Trigonal GaSbAs2 from first principles

This crystal was built from GaAlAs2 (R-3m; itself made from AlAs by substitution) by replacing Al by Sb.

Method
The DFT code relaxed the cell in PBEsol, with the DFT code's soft PAW datasets, plane waves to 420 eV, Gaussian smearing of 0.1 eV. A copy was also relaxed with the machine-learned potential PET-MAD-S 1.6.

Computing times, on virtual CPUs of a shared AMD EPYC server
Method | k-points | One run
PBEsol | 11×11×11 | 30 s on 1 CPU
r2SCAN | 11×11×11 | 46 s on 1 CPU
HSE06 | 9×9×9 | 44 s on 6 CPUs
PET-MAD-S 1.6 | n/a | under 1 s on 1 CPU
One run is the wall time to compute the 4-atom cell from scratch, at fixed geometry with those k-points, plus any analysis of its bands, orbitals and charges, which differs between methods.

A machine-learned potential finds that this structure, once disturbed, distorts and gains at least 97 meV per atom. The plasma energy is the unscreened one, from the bands' slopes on the Fermi surface, which was sampled on a fine grid of its own, and not on the k-mesh. It is not the plasmon's energy, which is shifted by transitions between bands. Among metals that have been measured, Drude fits to optical data mostly come within 10% of such values for simple and noble metals. They are up to about 40% lower for transition metals and their compounds, and lower still for strongly correlated ones. The mean over directions is a root mean square. The product ρλ of resistivity and mean free path follows from the Fermi surface alone, which was sampled on a fine grid of its own, and not on the k-mesh. It assumes one mean free path λ for all electrons, and gives neither ρ nor λ by itself. The smaller it is, the less resistivity a thin film's or wire's surfaces add. As a guide to real films it is rough: among metals that have been measured, fits to resistivity against thickness match it for some, and are larger for most, at times tenfold. The mean over directions is a harmonic one.

Structure
The crystal is trigonal (R-3m). Its primitive cell in POSCAR format:
GaSbAs2
1.0
3.9104 0 0
-1.9552 -3.3865 0
0 2.2577 -6.3858
Sb Ga As
1 1 2
Direct
0 0 0
0.5 0 0.5
0.2431 0.4862 0.7293
0.7569 0.5138 0.2707

Stability
At 0 K, PBEsol finds no imaginary vibration at the zone centre, though the hybrid HSE06 in a DFT program finds it unstable, with imaginary vibration at the zone centre (down to 33i cm⁻¹).

Properties
Property | PBEsol | PET-MAD-S 1.6
Formation energy (eV/atom) | −0.019 | 0.016
Volume per atom (Å³) | 21.14 | 21.49
Drude plasma energy (mean over directions), in eV | 8.35 | n/a
Resistivity times mean free path, ρλ (mean over directions), in 10⁻¹⁶ Ω m² | 9.77 | n/a

It has no band gap in PBEsol. It has none in HSE06 either.